Relaxed structures: CoAl

In CoAl, one Al atom in 16 was replaced by Ga or Sn. All runs used one cell of 32 atoms, in which the atoms and the lattice relaxed.

Ga substituting for Al in CoAl (Pm-3m), 1 in 16, relaxed in PBEsol (VASP):
{"group": "Fm-3m", "cell": {"a": 11.294}, "sites": [["Al", "4b", 0, 0, 0.5], ["Al", "8c", 0.25, 0.25, 0.25], ["Al", "24d", 0, 0.25, 0.25], ["Al", "24e", 0, 0, 0.2508], ["Co", "32f", 0.1249, 0.1249, 0.1249], ["Co", "32f", 0.125, 0.125, 0.375], ["Ga", "4a", 0, 0, 0]]}

Sn substituting for Al in CoAl (Pm-3m), 1 in 16, relaxed in PBEsol (VASP):
{"group": "Fm-3m", "cell": {"a": 11.369}, "sites": [["Al", "4b", 0, 0, 0.5], ["Al", "8c", 0.25, 0.25, 0.25], ["Al", "24d", 0, 0.25, 0.25], ["Al", "24e", 0, 0, 0.254], ["Co", "32f", 0.1252, 0.1252, 0.3748], ["Co", "32f", 0.1272, 0.1272, 0.1272], ["Sn", "4a", 0, 0, 0]]}
